Relaxed structures: MgZnO2

A uniaxial stress strained MgZnO2 along [100]. Positive strain is tensile. Indices refer to the conventional cell of the ordered crystal (Pmc21). On the hexagonal axes of the simpler crystal in which Mg and Zn aren't told apart, [100] is of the type <11-20>. The atoms and the rest of the lattice relaxed, so that the only stress is the imposed one.

MgZnO2 (Pmc21), relaxed in AM05 (SIESTA):
{"group": "Pmc2_1", "cell": {"a": 3.303, "b": 5.662, "c": 5.146}, "sites": [["Mg", "2b", 0.5, 0.1733, 0.0038], ["O", "2a", 0, 0.3352, 0.1173], ["O", "2b", 0.5, 0.1649, 0.6146], ["Zn", "2a", 0, 0.3323, 0.5036]]}

MgZnO2 (Pmc21), +1% uniaxial strain along [100], relaxed in r2SCAN (our DFT code):
{"group": "Pmc2_1", "cell": {"a": 3.297, "b": 5.591, "c": 5.135}, "sites": [["Mg", "2b", 0.5, 0.1714, 0.0029], ["O", "2a", 0, 0.331, 0.1159], ["O", "2b", 0.5, 0.1653, 0.6175], ["Zn", "2a", 0, 0.3321, 0.5031]]}

MgZnO2 (Pmc21), +1% uniaxial strain along [100], relaxed in AM05 (SIESTA):
{"group": "Pmc2_1", "cell": {"a": 3.336, "b": 5.641, "c": 5.122}, "sites": [["Mg", "2b", 0.5, 0.174, 0.0049], ["O", "2a", 0, 0.3337, 0.1163], ["O", "2b", 0.5, 0.1664, 0.6135], ["Zn", "2a", 0, 0.3316, 0.5047]]}

MgZnO2 (Pmc21), +2% uniaxial strain along [100], relaxed in r2SCAN (our DFT code):
{"group": "Pmc2_1", "cell": {"a": 3.33, "b": 5.568, "c": 5.117}, "sites": [["Mg", "2b", 0.5, 0.1722, 0.0037], ["O", "2a", 0, 0.3296, 0.1151], ["O", "2b", 0.5, 0.1669, 0.6166], ["Zn", "2a", 0, 0.3312, 0.504]]}

MgZnO2 (Pmc21), +2% uniaxial strain along [100], relaxed in AM05 (SIESTA):
{"group": "Pmc2_1", "cell": {"a": 3.369, "b": 5.62, "c": 5.099}, "sites": [["Mg", "2b", 0.5, 0.1747, 0.0061], ["O", "2a", 0, 0.3322, 0.1152], ["O", "2b", 0.5, 0.168, 0.6124], ["Zn", "2a", 0, 0.331, 0.5057]]}

MgZnO2 (Pmc21), +3% uniaxial strain along [100], relaxed in r2SCAN (our DFT code):
{"group": "Pmc2_1", "cell": {"a": 3.363, "b": 5.545, "c": 5.097}, "sites": [["Mg", "2b", 0.5, 0.1729, 0.0047], ["O", "2a", 0, 0.3281, 0.1142], ["O", "2b", 0.5, 0.1684, 0.6156], ["Zn", "2a", 0, 0.3304, 0.5049]]}

MgZnO2 (Pmc21), +3% uniaxial strain along [100], relaxed in PBEsol (our DFT code):
{"group": "Pmc2_1", "cell": {"a": 3.368, "b": 5.539, "c": 5.102}, "sites": [["Mg", "2b", 0.5, 0.1742, 0.0046], ["O", "2a", 0, 0.3291, 0.1153], ["O", "2b", 0.5, 0.1689, 0.6148], ["Zn", "2a", 0, 0.3299, 0.5047]]}

MgZnO2 (Pmc21), +3% uniaxial strain along [100], relaxed in AM05 (SIESTA):
{"group": "Pmc2_1", "cell": {"a": 3.402, "b": 5.602, "c": 5.07}, "sites": [["Mg", "2b", 0.5, 0.1754, 0.0076], ["O", "2a", 0, 0.3308, 0.1138], ["O", "2b", 0.5, 0.1695, 0.611], ["Zn", "2a", 0, 0.3302, 0.507]]}

MgZnO2 (Pmc21), +3% uniaxial strain along [100], other dimensions held, relaxed in r2SCAN (our DFT code):
{"group": "Pmc2_1", "cell": {"a": 3.363, "b": 5.614, "c": 5.153}, "sites": [["Mg", "2b", 0.5, 0.1721, 0.0038], ["O", "2a", 0, 0.3297, 0.1153], ["O", "2b", 0.5, 0.1673, 0.6163], ["Zn", "2a", 0, 0.3316, 0.504]]}

MgZnO2 (Pmc21), +3% uniaxial strain along [100], other dimensions held, relaxed in PBEsol (our DFT code):
{"group": "Pmc2_1", "cell": {"a": 3.368, "b": 5.609, "c": 5.158}, "sites": [["Mg", "2b", 0.5, 0.1734, 0.0038], ["O", "2a", 0, 0.3307, 0.1163], ["O", "2b", 0.5, 0.1677, 0.6154], ["Zn", "2a", 0, 0.3311, 0.5038]]}

MgZnO2 (Pmc21), +3% uniaxial strain along [100], other dimensions held, relaxed in AM05 (SIESTA):
{"group": "Pmc2_1", "cell": {"a": 3.402, "b": 5.662, "c": 5.146}, "sites": [["Mg", "2b", 0.5, 0.1745, 0.006], ["O", "2a", 0, 0.3322, 0.1157], ["O", "2b", 0.5, 0.1686, 0.6125], ["Zn", "2a", 0, 0.3315, 0.5052]]}
